Computed properties of Cu2ZnY2S5 (Cm)

Cu2ZnY2S5 was modelled from Cu2ZnIn2S5 (Cm) by replacing In by Y.

Structure relaxed by PBEsol in the program VASP. Also run on that structure: the hybrid HSE06 (VASP) and r2SCAN (VASP). Relaxed separately: the machine-learned potential MACE-MPA-0+D3(BJ).

Computing times, on virtual CPUs of a shared Intel Xeon server
Method | k-points | One run
PBEsol (VASP) | 7×5×7 | 3.4 min on 4 CPUs
r2SCAN (VASP) | 7×5×7 | 4.8 min on 6 CPUs
HSE06 (VASP) | 4×3×4 | 15 min on 16 CPUs
MACE-MPA-0+D3(BJ) | n/a | under 1 s on 1 CPU
One run is the wall time to compute the 10-atom cell from scratch, at fixed geometry with those k-points, plus any analysis of its bands, orbitals and charges, which differs between methods.

The formation energy's elemental references include the S8 molecule.

Property | Method and value
Band gap (eV) | PBEsol gives 1.22, HSE06 gives 2.23, r2SCAN gives 1.46
Formation energy (eV/atom) | PBEsol gives −1.119, MACE-MPA-0+D3(BJ) gives −1.152
Volume per atom (Å³) | PBEsol gives 20.66, MACE-MPA-0+D3(BJ) gives 20.73
Harmonic-mean electron mass (m_e) | PBEsol gives 0.484, r2SCAN gives 0.593
Harmonic-mean hole mass (m_e) | r2SCAN gives 1.17

In PBEsol the gap is indirect; the valence edge is mainly Cu d and S p.

At 0 K, MACE-MPA-0+D3(BJ) finds a vibration that is very soft or unstable.

The crystal is monoclinic (Cm). Its primitive cell in fractional coordinates:
a, b, c = 3.997, 5.58, 9.657 Å; α, β, γ = 101.04°, 101.94°, 90°
S 0.9007 0.6777 0.8014
S 0.7183 0.4855 0.4367
S 0.524 0.1954 0.048
S 0.2875 0.0395 0.575
S 0.091 0.7604 0.182
Cu 0.9996 0.9845 0.9991
Cu 0.8004 0.8616 0.6007
Zn 0.6044 0.5782 0.2089
Y 0.4032 0.3783 0.8065
Y 0.1657 0.2116 0.3313

Y has 4 S at 2.59 to 2.68 Å; Zn has 4 S at 2.28 to 2.37 Å; Cu has 4 S at 2.27 to 2.35 Å.